Relaxed structures: InAl

In InAl, every In atom was replaced by Mg or Cd. Each began in the structure of InAl, and the atoms and the lattice relaxed within its symmetry.

InAl (R-3m), unstable to distortion according to a learned potential, relaxed in PBEsol (GPAW):
{"group": "R-3m", "cell": {"a": 3.139, "c": 14.762}, "sites": [["Al", "3b", 0, 0, 0.5], ["In", "3a", 0, 0, 0]]}

CdAl (R-3m), relaxed in PBEsol (GPAW):
{"group": "R-3m", "cell": {"a": 2.945, "c": 15.049}, "sites": [["Al", "3b", 0, 0, 0.5], ["Cd", "3a", 0, 0, 0]]}

MgAl (R-3m), held on the lattice of InAl, relaxed in PBEsol (GPAW):
{"group": "R-3m", "cell": {"a": 3.139, "c": 14.769}, "sites": [["Al", "3b", 0, 0, 0.5], ["Mg", "3a", 0, 0, 0]]}
